Crystal record: BaKBiTe3 (P21/m)

This crystal was modelled from BaAgBiTe3 (P21/m) by replacing Ag by K.

How was it computed?
We optimised the atoms and lattice with plane-wave r2SCAN in VASP, keeping the symmetry. We then ran the hybrid HSE06 (VASP) on the result.

Computing times, on virtual CPUs of a shared AMD EPYC server
Method | k-points | One run
r2SCAN (VASP) | 3×6×3 | not given
r2SCAN (GPAW) | 3×6×3 | 14 min on 8 CPUs
SCAN+rVV10 (VASP) | 3×6×3 | not given
ωB97X (VASP) | 2×3×2 | not given
HSE06 (VASP) | 2×3×2 | not given
One run is the wall time to compute the 12-atom cell from scratch, at fixed geometry with those k-points, plus any analysis of its bands, orbitals and charges, which differs between methods.

An atom moved by 2.3 Å as the cell relaxed, so its bonds may not be those that it was built with. The cell's proportions changed by 64% as it relaxed. Spin-orbit coupling is left out of the properties listed below, though the crystal holds Bi and Te.

What does the calculation predict?
Property | Method and value
Band gap (eV) | r2SCAN gives 1.60, HSE06 gives 1.95
Formation energy (eV/atom) | r2SCAN gives −1.152
Volume per atom (Å³) | r2SCAN gives 39.89
Harmonic-mean electron mass (m_e) | r2SCAN gives 0.326

In r2SCAN the gap is nearly direct; the valence edge is mainly Te p. ωB97X typically makes a semiconductor's gap 4.2 eV too wide. The hybrid ωB97X in the program VASP disagrees on the band gap, giving 6.22 eV. mBJ in the program VASP has no result, as it failed a test of convergence.

What is known of its stability?
At 0 K, the machine-learned potential PET-MAD-S 1.6 finds no imaginary vibration in a supercell of 48 atoms.

Where are the atoms?
The crystal is monoclinic (P21/m). Its primitive cell in fractional coordinates:
a, b, c = 12.128, 4.722, 8.359 Å; α, β, γ = 90°, 90.32°, 90°
K 0.9945 0.75 0.2531
K 0.0055 0.25 0.7469
Te 0.192 0.75 0.5602
Te 0.808 0.25 0.4398
Te 0.4897 0.75 0.2752
Te 0.5103 0.25 0.7248
Te 0.8174 0.75 0.8948
Te 0.1826 0.25 0.1052
Ba 0.3398 0.75 0.9147
Ba 0.6602 0.25 0.0853
Bi 0.6758 0.75 0.5986
Bi 0.3242 0.25 0.4014